Tetragonal Fe2AuPdNi4 from first principles

Fe2AuPdNi4 was built from Fe2PtPdNi4 (P4/mmm; itself made from Ni3Fe by substitution) by replacing Pt by Au.

The geometry is from PBEsol (VASP, 500 eV cutoff) under symmetry constraints. Single-point runs followed with the hybrid HSE06 (our DFT code).

Computing times, on virtual CPUs of a shared AMD EPYC server
Method | k-points | One run
PBEsol (VASP) | 10×10×5 | not given
r2SCAN (our DFT code) | 10×10×5 | 91 s on 1 CPU
HSE06 (our DFT code) | 8×8×4 | 76 s on 8 CPUs
HSE03 (our DFT code) | 8×8×4 | 64 s on 8 CPUs
PBEsol+DMFT (w2dynamics) | 12×12×6 | not given
One run is the wall time to compute the 8-atom cell from scratch, at fixed geometry with those k-points, plus any analysis of its bands, orbitals and charges, which differs between methods. DMFT's k-points and times are for primitive cells, which can have fewer atoms, and one run covers its bands and all the iterations of its loop.

The anisotropy is the energy with the spins across an axis, as a mean over such directions, less that with them along it. Here that axis is the crystal's main axis of symmetry. It is the spin-orbit part alone, with no dipolar or shape energy, for a perfectly ordered crystal at 0 K, from the magnetic force theorem on a finer k-mesh than the one listed (in the first method, 18×18×9). In tests on 17 metals, PBEsol gave the measured sign for 16, but came within a factor of two for only 10. HSE06 tends to make a metal's bands too wide and its moments too large, so a GGA is often nearer to measurement. Bulk Fe2AuPdNi4 was computed with parallel spins. At its relaxed geometry under PBEsol, one antiparallel start ends about 20 meV per magnetic atom higher, and no other order was tried.

The crystal is tetragonal (P4/mmm). Its primitive cell in POSCAR format:
Fe2AuPdNi4
1.0
3.6804 0 0
0 3.6804 0
0 0 7.1385
Fe Ni Pd Au
2 4 1 1
Direct
0 0 0
0 0 0.5
0 0.5 0.2465
0.5 0 0.2465
0 0.5 0.7535
0.5 0 0.7535
0.5 0.5 0
0.5 0.5 0.5

Formation energy (eV/atom): PBEsol gives −0.001
Spin moment per atom (μB): PBEsol gives 1.11, HSE06 gives 1.31
Volume per atom (Å³): PBEsol gives 12.09
Magnetocrystalline anisotropy (positive for an easy axis), in meV/atom: PBEsol gives −0.027

It has no band gap in PBEsol, and the states at the Fermi level are mainly Ni d and Fe d. It has none in HSE06 or HSE03 either. Dynamical mean-field theory (PBEsol+DMFT in w2dynamics; U = 6.6 eV and J = 0.82 eV on Fe d; U = 8.5 eV and J = 0.93 eV on Ni d; U = 5.1 eV and J = 0.7 eV on Pd d) describes the paramagnet at 600 K. Such results depend on U and J. The paramagnet is a bad metal, in which d electrons of Fe scatter too strongly to form quasiparticles, so it has no mass enhancement. It has unscreened d moments of up to 2.7 μB.

At 0 K, PBEsol in our DFT code finds no imaginary vibration at the zone centre, though the machine-learned potential SevenNet-0 finds it unstable, with imaginary vibration in a supercell of 32 atoms (down to 39i cm⁻¹).